Relaxed structures: GaSe

In GaSe, one Ga atom in 16 (site 1 of 2) was replaced by Mg, Cr or Bi. All runs used one cell of 32 atoms, in which the atoms and the lattice relaxed.

GaSe (P-6m2), relaxed in r2SCAN+D3(BJ) (VASP):
{"group": "P-6m2", "cell": {"a": 3.757, "c": 16.072}, "sites": [["Ga", "2g", 0, 0, 0.0756], ["Ga", "2h", "1/3", "2/3", 0.4244], ["Se", "2g", 0, 0, 0.3526], ["Se", "2i", "2/3", "1/3", 0.1475]]}

GaSe (P-6m2), relaxed in rev-vdW-DF2 (VASP):
{"group": "P-6m2", "cell": {"a": 3.796, "c": 16.019}, "sites": [["Ga", "2g", 0, 0, 0.0765], ["Ga", "2h", "1/3", "2/3", 0.4235], ["Se", "2g", 0, 0, 0.35], ["Se", "2i", "2/3", "1/3", 0.1501]]}

Mg substituting for Ga (site 1 of 2) in GaSe (P-6m2), 1 in 16, spin-polarized, relaxed in r2SCAN+D3(BJ) (VASP):
{"group": "P3m1", "cell": {"a": 7.575, "c": 15.752}, "sites": [["Ga", "1a", 0, 0, 0.9197], ["Ga", "1c", "2/3", "1/3", 0.4221], ["Ga", "1c", "2/3", "1/3", 0.5768], ["Ga", "3d", 0.1669, 0.3337, 0.5771], ["Ga", "3d", 0.167, 0.3339, 0.4226], ["Ga", "3d", 0.502, 0.0041, 0.9226], ["Ga", "3d", 0.5038, 0.0076, 0.0779], ["Mg", "1a", 0, 0, 0.0871], ["Se", "1a", 0, 0, 0.351], ["Se", "1a", 0, 0, 0.6488], ["Se", "1b", "1/3", "2/3", 0.144], ["Se", "1b", "1/3", "2/3", 0.8532], ["Se", "3d", 0.0004, 0.5002, 0.3505], ["Se", "3d", 0.3366, 0.1683, 0.8475], ["Se", "3d", 0.3461, 0.1731, 0.1519], ["Se", "3d", 0.5001, 0.0003, 0.6492]]}

Mg substituting for Ga (site 1 of 2) in GaSe (P-6m2), 1 in 16, spin-polarized, relaxed in rev-vdW-DF2 (VASP):
{"group": "P3m1", "cell": {"a": 7.658, "c": 15.703}, "sites": [["Ga", "1a", 0, 0, 0.9223], ["Ga", "1c", "2/3", "1/3", 0.4207], ["Ga", "1c", "2/3", "1/3", 0.5775], ["Ga", "3d", 0.1669, 0.3339, 0.5779], ["Ga", "3d", 0.1671, 0.3342, 0.4215], ["Ga", "3d", 0.5027, 0.0053, 0.9208], ["Ga", "3d", 0.504, 0.008, 0.0785], ["Mg", "1a", 0, 0, 0.0902], ["Se", "1a", 0, 0, 0.3485], ["Se", "1a", 0, 0, 0.6511], ["Se", "1b", "1/3", "2/3", 0.146], ["Se", "1b", "1/3", "2/3", 0.8508], ["Se", "3d", 0.0006, 0.5003, 0.3476], ["Se", "3d", 0.3352, 0.1676, 0.8449], ["Se", "3d", 0.3472, 0.1736, 0.1547], ["Se", "3d", 0.5002, 0.0004, 0.6516]]}

Cr substituting for Ga (site 1 of 2) in GaSe (P-6m2), 1 in 16, spin-polarized, relaxed in r2SCAN+D3(BJ) (VASP):
{"group": "P3m1", "cell": {"a": 7.539, "c": 15.877}, "sites": [["Cr", "1a", 0, 0, 0.0939], ["Ga", "1a", 0, 0, 0.9329], ["Ga", "1c", "2/3", "1/3", 0.4228], ["Ga", "1c", "2/3", "1/3", 0.576], ["Ga", "3d", 0.0015, 0.5007, 0.0734], ["Ga", "3d", 0.1668, 0.3336, 0.5764], ["Ga", "3d", 0.167, 0.334, 0.4233], ["Ga", "3d", 0.501, 0.002, 0.9207], ["Se", "1a", 0, 0, 0.3515], ["Se", "1a", 0, 0, 0.6483], ["Se", "1b", "1/3", "2/3", 0.1467], ["Se", "1b", "1/3", "2/3", 0.8499], ["Se", "3d", 0.0003, 0.5001, 0.3507], ["Se", "3d", 0.3286, 0.1643, 0.8515], ["Se", "3d", 0.3442, 0.1721, 0.1481], ["Se", "3d", 0.5002, 0.0004, 0.6486]]}

Cr substituting for Ga (site 1 of 2) in GaSe (P-6m2), 1 in 16, spin-polarized, relaxed in rev-vdW-DF2 (VASP):
{"group": "P3m1", "cell": {"a": 7.609, "c": 15.879}, "sites": [["Cr", "1a", 0, 0, 0.0967], ["Ga", "1a", 0, 0, 0.9365], ["Ga", "1c", "2/3", "1/3", 0.4221], ["Ga", "1c", "2/3", "1/3", 0.5766], ["Ga", "3d", 0.0035, 0.5018, 0.0733], ["Ga", "3d", 0.1669, 0.3338, 0.5772], ["Ga", "3d", 0.1671, 0.3343, 0.4228], ["Ga", "3d", 0.5009, 0.0019, 0.9191], ["Se", "1a", 0, 0, 0.3496], ["Se", "1a", 0, 0, 0.6505], ["Se", "1b", "1/3", "2/3", 0.1496], ["Se", "1b", "1/3", "2/3", 0.8467], ["Se", "3d", 0.0002, 0.5001, 0.3484], ["Se", "3d", 0.3261, 0.163, 0.85], ["Se", "3d", 0.341, 0.1705, 0.1489], ["Se", "3d", 0.5003, 0.0006, 0.6509]]}

Bi substituting for Ga (site 1 of 2) in GaSe (P-6m2), 1 in 16, relaxed in r2SCAN+D3(BJ) (VASP):
32
Lattice="7.5755 0.0272 0.0881 -3.7642 6.5198 0 0.1808 0.1044 16.1837" pbc="T T T"
Bi 0.357 0.208 0.996
Ga -1.863 3.273 1.164
Ga 3.811 0.124 1.323
Ga 2.011 3.241 1.323
Se 0.031 4.366 2.313
Se 5.775 1.135 2.42
Se 3.869 4.436 2.42
Se 2.505 1.448 2.884
Se 0.109 0.064 5.739
Se -1.781 3.32 5.739
Se 3.914 0.062 5.817
Se 2.01 3.361 5.817
Ga 0.102 2.235 6.902
Ga 3.891 2.248 6.949
Ga -1.779 5.492 6.902
Ga 2.031 5.521 6.99
Ga 0.081 2.22 9.333
Ga -1.802 5.482 9.333
Ga 3.869 2.235 9.384
Ga 1.994 5.499 9.413
Se 1.957 3.301 10.518
Se 0.072 6.566 10.518
Se 5.755 3.324 10.551
Se 3.878 6.587 10.573
Se 5.597 1.217 13.706
Se 3.851 4.241 13.706
Se 1.879 1.086 13.82
Se 0.145 4.432 13.927
Ga 3.607 6.43 14.728
Ga 3.802 0.123 15.037
Ga 2.006 3.233 15.037
Ga 5.762 3.328 14.988

Bi substituting for Ga (site 1 of 2) in GaSe (P-6m2), 1 in 16, relaxed in rev-vdW-DF2 (VASP):
32
Lattice="7.6528 0.0248 0.0825 -3.805 6.5904 0 0.1712 0.0988 16.1358" pbc="T T T"
Bi 0.39 0.227 1.068
Ga -1.869 3.316 1.176
Ga 3.875 0.116 1.314
Ga 2.037 3.301 1.314
Se 0.042 4.419 2.357
Se 5.83 1.157 2.465
Se 3.916 4.473 2.465
Se 2.555 1.476 2.892
Se 0.088 0.052 5.672
Se -1.822 3.343 5.675
Se 3.931 0.05 5.752
Se 2.007 3.382 5.752
Ga 0.08 2.245 6.86
Ga 3.911 2.259 6.91
Ga -1.822 5.539 6.86
Ga 2.027 5.565 6.943
Ga 0.06 2.231 9.314
Ga -1.844 5.529 9.314
Ga 3.886 2.245 9.367
Ga 1.992 5.545 9.389
Se 1.955 3.325 10.52
Se 0.051 6.624 10.52
Se 5.795 3.347 10.55
Se 3.896 6.645 10.571
Se 5.664 1.229 13.627
Se 3.895 4.292 13.627
Se 1.9 1.098 13.743
Se 0.147 4.48 13.833
Ga 3.646 6.5 14.712
Ga 5.826 3.365 14.922
Ga 3.844 0.124 14.963
Ga 2.028 3.27 14.963
